Relaxed structures: PbGe

Biaxial strain was applied to PbGe in the (11-20) plane. Positive strain is tensile. The atoms and the rest of the lattice relaxed, so that the only stress is the imposed one.

PbGe (P63mc), relaxed in rVV10 (VASP):
{"group": "P6_3mc", "cell": {"a": 4.584, "c": 7.583}, "sites": [["Ge", "2b", "1/3", "2/3", 0.3748], ["Pb", "2b", "1/3", "2/3", 0.0012]]}

PbGe (P63mc), relaxed in LAK (VASP):
{"group": "P6_3mc", "cell": {"a": 4.593, "c": 7.571}, "sites": [["Ge", "2b", "1/3", "2/3", 0.3754], ["Pb", "2b", "1/3", "2/3", 0.0006]]}

PbGe (P63mc), -0.75% biaxial strain in the (11-20) plane, relaxed in r2SCAN (VASP):
{"group": "Cmc2_1", "cell": {"a": 4.491, "b": 7.682, "c": 7.299}, "sites": [["Ge", "4a", 0, 0.3306, 0.6241], ["Pb", "4a", 0, 0.3344, 0.9999]]}

PbGe (P63mc), -0.75% biaxial strain in the (11-20) plane, relaxed in PBEsol (Quantum ESPRESSO):
{"group": "Cmc2_1", "cell": {"a": 4.475, "b": 7.649, "c": 7.28}, "sites": [["Ge", "4a", 0, 0.3321, 0.6243], ["Pb", "4a", 0, 0.3329, 0.9997]]}

PbGe (P63mc), -0.75% biaxial strain in the (11-20) plane, relaxed in rVV10 (VASP):
{"group": "Cmc2_1", "cell": {"a": 4.611, "b": 7.88, "c": 7.526}, "sites": [["Ge", "4a", 0, 0.3319, 0.6246], ["Pb", "4a", 0, 0.333, 0.9994]]}

PbGe (P63mc), -0.75% biaxial strain in the (11-20) plane, relaxed in LAK (VASP):
{"group": "Cmc2_1", "cell": {"a": 4.613, "b": 7.896, "c": 7.513}, "sites": [["Ge", "4a", 0, 0.3323, 0.6242], ["Pb", "4a", 0, 0.3329, 0.9998]]}

PbGe (P63mc), -0.75% biaxial strain in the (11-20) plane, relaxed in LDA (CP2K):
{"group": "Cmc2_1", "cell": {"a": 4.361, "b": 7.462, "c": 7.104}, "sites": [["Ge", "4a", 0, 0.3323, 0.6245], ["Pb", "4a", 0, 0.3329, 0.9995]]}

PbGe (P63mc), +0.75% biaxial strain in the (11-20) plane, relaxed in r2SCAN (VASP):
{"group": "Cmc2_1", "cell": {"a": 4.447, "b": 7.798, "c": 7.41}, "sites": [["Ge", "4a", 0, 0.335, 0.1251], ["Pb", "4a", 0, 0.3332, 0.4989]]}

PbGe (P63mc), +0.75% biaxial strain in the (11-20) plane, relaxed in PBEsol (Quantum ESPRESSO):
{"group": "Cmc2_1", "cell": {"a": 4.426, "b": 7.765, "c": 7.39}, "sites": [["Ge", "4a", 0, 0.3344, 0.1254], ["Pb", "4a", 0, 0.3338, 0.4986]]}

PbGe (P63mc), +0.75% biaxial strain in the (11-20) plane, relaxed in rVV10 (VASP):
{"group": "Cmc2_1", "cell": {"a": 4.56, "b": 7.999, "c": 7.64}, "sites": [["Ge", "4a", 0, 0.3348, 0.1257], ["Pb", "4a", 0, 0.3335, 0.4983]]}

PbGe (P63mc), +0.75% biaxial strain in the (11-20) plane, relaxed in LAK (VASP):
{"group": "Cmc2_1", "cell": {"a": 4.575, "b": 8.016, "c": 7.627}, "sites": [["Ge", "4a", 0, 0.3343, 0.125], ["Pb", "4a", 0, 0.3337, 0.499]]}

PbGe (P63mc), +0.75% biaxial strain in the (11-20) plane, relaxed in LDA (CP2K):
{"group": "Cmc2_1", "cell": {"a": 4.321, "b": 7.575, "c": 7.211}, "sites": [["Ge", "4a", 0, 0.3343, 0.1253], ["Pb", "4a", 0, 0.3338, 0.4987]]}

PbGe (P63mc), +1.5% biaxial strain in the (11-20) plane, relaxed in r2SCAN (VASP):
{"group": "Cmc2_1", "cell": {"a": 4.427, "b": 7.856, "c": 7.465}, "sites": [["Ge", "4a", 0, 0.3357, 0.1255], ["Pb", "4a", 0, 0.3339, 0.4985]]}

PbGe (P63mc), +1.5% biaxial strain in the (11-20) plane, relaxed in PBEsol (Quantum ESPRESSO):
{"group": "Cmc2_1", "cell": {"a": 4.405, "b": 7.822, "c": 7.445}, "sites": [["Ge", "4a", 0, 0.3354, 0.1258], ["Pb", "4a", 0, 0.3343, 0.4982]]}

PbGe (P63mc), +1.5% biaxial strain in the (11-20) plane, relaxed in rVV10 (VASP):
{"group": "Cmc2_1", "cell": {"a": 4.536, "b": 8.059, "c": 7.697}, "sites": [["Ge", "4a", 0, 0.3359, 0.1261], ["Pb", "4a", 0, 0.3339, 0.4979]]}

PbGe (P63mc), +1.5% biaxial strain in the (11-20) plane, relaxed in LAK (VASP):
{"group": "Cmc2_1", "cell": {"a": 4.558, "b": 8.075, "c": 7.683}, "sites": [["Ge", "4a", 0, 0.335, 0.1253], ["Pb", "4a", 0, 0.3342, 0.4987]]}

PbGe (P63mc), +1.5% biaxial strain in the (11-20) plane, relaxed in LDA (CP2K):
{"group": "Cmc2_1", "cell": {"a": 4.303, "b": 7.631, "c": 7.265}, "sites": [["Ge", "4a", 0, 0.3351, 0.1257], ["Pb", "4a", 0, 0.3342, 0.4983]]}

PbGe (P63mc), +1.5% biaxial strain in the (11-20) plane, other dimensions held, relaxed in r2SCAN (VASP):
{"group": "Cmc2_1", "cell": {"a": 4.469, "b": 7.856, "c": 7.465}, "sites": [["Ge", "4a", 0, 0.3345, 0.1251], ["Pb", "4a", 0, 0.334, 0.4989]]}

PbGe (P63mc), +1.5% biaxial strain in the (11-20) plane, other dimensions held, relaxed in PBEsol (Quantum ESPRESSO):
{"group": "Cmc2_1", "cell": {"a": 4.449, "b": 7.822, "c": 7.445}, "sites": [["Ge", "4a", 0, 0.3345, 0.1254], ["Pb", "4a", 0, 0.3339, 0.4986]]}

PbGe (P63mc), +1.5% biaxial strain in the (11-20) plane, other dimensions held, relaxed in rVV10 (VASP):
{"group": "Cmc2_1", "cell": {"a": 4.584, "b": 8.059, "c": 7.697}, "sites": [["Ge", "4a", 0, 0.3351, 0.1257], ["Pb", "4a", 0, 0.3334, 0.4983]]}

PbGe (P63mc), +1.5% biaxial strain in the (11-20) plane, other dimensions held, relaxed in LAK (VASP):
{"group": "Cmc2_1", "cell": {"a": 4.593, "b": 8.075, "c": 7.683}, "sites": [["Ge", "4a", 0, 0.3343, 0.125], ["Pb", "4a", 0, 0.334, 0.499]]}

PbGe (P63mc), +1.5% biaxial strain in the (11-20) plane, other dimensions held, relaxed in LDA (CP2K):
{"group": "Cmc2_1", "cell": {"a": 4.341, "b": 7.631, "c": 7.265}, "sites": [["Ge", "4a", 0, 0.3345, 0.1254], ["Pb", "4a", 0, 0.3339, 0.4986]]}
